Crystal record: HgAlInTe2Se2 (C2)

This crystal was modelled from HgAl2S2Se2 (C2; itself made from HgAl2S4 by substitution) by replacing 50% of the Al by In in an ordered pattern, then replacing S by Te.

Method
PBE: plane-wave DFT (our DFT code), gave the structure
HSE06@PBE: hybrid DFT (GPAW), at the PBE geometry
SevenNet-l3i5: machine-learned potential, relaxed for itself

Computing times, on virtual CPUs of a shared Intel Xeon (Granite Rapids) server
Method | k-points | One run
PBE (our DFT code) | 5×5×6 | 2.9 min on 1 CPU
r2SCAN+D4 (VASP) | 5×5×6 | not given
HSE06@PBE (GPAW) | 3×3×3 | not given
SevenNet-l3i5 | n/a | under 1 s on 1 CPU
One run is the wall time to compute the 7-atom cell from scratch, at fixed geometry with those k-points, plus any analysis of its bands, orbitals and charges, which differs between methods.

Spin-orbit coupling is left out of the properties listed below, though the crystal holds Hg and Te.

Structure
The crystal is monoclinic (C2). Its primitive cell in JSON:
{"lattice_angstrom": [[0.0304, 5.9758, -4.4003], [0.0304, -5.9758, -4.4003], [-4.2913, 0.0, 4.4299]], "species": ["In", "Al", "Te", "Te", "Se", "Se", "Hg"], "fractional": [[0.2431, 0.7569, 0.5], [0.5119, 0.4881, 0.0], [0.6295, 0.892, 0.0607], [0.108, 0.3705, 0.9393], [0.4098, 0.1489, 0.5382], [0.8511, 0.5902, 0.4618], [0.9966, 0.0034, 0.0]]}

Al has 2 Se at 2.43 and 2 Te at 2.66 Å; In has 2 Se at 2.66 and 2 Te at 2.83 Å; Hg has 2 Se at 2.80 and 2 Te at 2.84 Å.

Properties
Band gap (eV): PBE gives 0.82, HSE06@PBE gives 1.43
Formation energy (eV/atom): PBE gives −0.456, SevenNet-l3i5 gives −0.463
Volume per atom (Å³): PBE gives 32.01, SevenNet-l3i5 gives 32.11
Bulk modulus (GPa): SevenNet-l3i5 gives 25
Highest TO phonon at Γ (cm⁻¹): PBE gives 324, SevenNet-l3i5 gives 328

In PBE the gap is direct; the valence edge is mainly Te p and Se p.

Stability
At 0 K, PBE finds no imaginary vibration at the zone centre.